Co2Pt2Cu3 (R3m)

The starting structure is that of Cu (Fm-3m), with 2/7 of the Cu replaced by Pt and 2/7 of the Cu replaced by Co in one ordered arrangement.

Structure relaxed by PBEsol in the program VASP. Also run on that structure: r2SCAN (VASP) and GAM (VASP). Relaxed separately: the machine-learned potential MACE-MPA-0.

Computing times, on virtual CPUs of a shared Intel Xeon server
Method | k-points | One run
PBEsol (VASP) | 16×16×16 | not given
GAM (VASP) | 16×16×16 | not given
r2SCAN (VASP) | 16×16×16 | not given
MACE-MPA-0 | n/a | under 1 s on 1 CPU
PBEsol+DMFT (w2dynamics) | 14×14×14 | 10 min on 16 CPUs
One run is the wall time to compute the 7-atom cell from scratch, at fixed geometry with those k-points, plus any analysis of its bands, orbitals and charges, which differs between methods. DMFT's k-points and times are for primitive cells, which can have fewer atoms, and one run covers its bands and all the iterations of its loop.

GAM is a nonseparable gradient functional of the Minnesota family, made for molecules, including those with transition metals. The density of states is a broadened average over interpolated bands, and can be 20% or more from the value at the Fermi level itself. The spins were started parallel, and another order may lie lower.

The crystal is trigonal (R3m). Its primitive cell in POSCAR format:
Co2Pt2Cu3
1.0
-2.6273 0 0
1.3137 -2.2753 0
1.3137 0.7584 14.5927
Co Cu Pt
2 3 2
Direct
0.2796 0.1398 0.4193
0.4312 0.7156 0.1468
0.0078 0.0039 0.0117
0.1423 0.5711 0.7134
0.8553 0.4276 0.2829
0.5748 0.2874 0.8622
0.7091 0.8545 0.5636

Property | Method and value
Formation energy (eV/atom) | PBEsol gives 0.054, MACE-MPA-0 gives 0.032
Spin moment per atom (μB) | PBEsol gives 0.50, r2SCAN gives 0.57, GAM gives 0.55
Volume per atom (Å³) | PBEsol gives 12.46, MACE-MPA-0 gives 13.08
Bulk modulus (GPa) | MACE-MPA-0 gives 178
Density of states at E_F (states/eV per atom) | PBEsol gives 0.86, r2SCAN gives 0.62, GAM gives 0.87

It has no band gap in PBEsol, and the states at the Fermi level are mainly Co d and Pt d. Dynamical mean-field theory (PBEsol+DMFT in w2dynamics; U = 7.3 eV and J = 0.88 eV on Co d) describes the paramagnet at 600 K. Such results depend on U and J. The paramagnet is a metal whose quasiparticles are damped, so its mass enhancement is rough. It has a mass enhancement of 4.7 and unscreened d moments of up to 1.6 μB.

At 0 K, MACE-MPA-0 finds no imaginary vibration at the zone centre. In PBEsol it is unstable against its elements.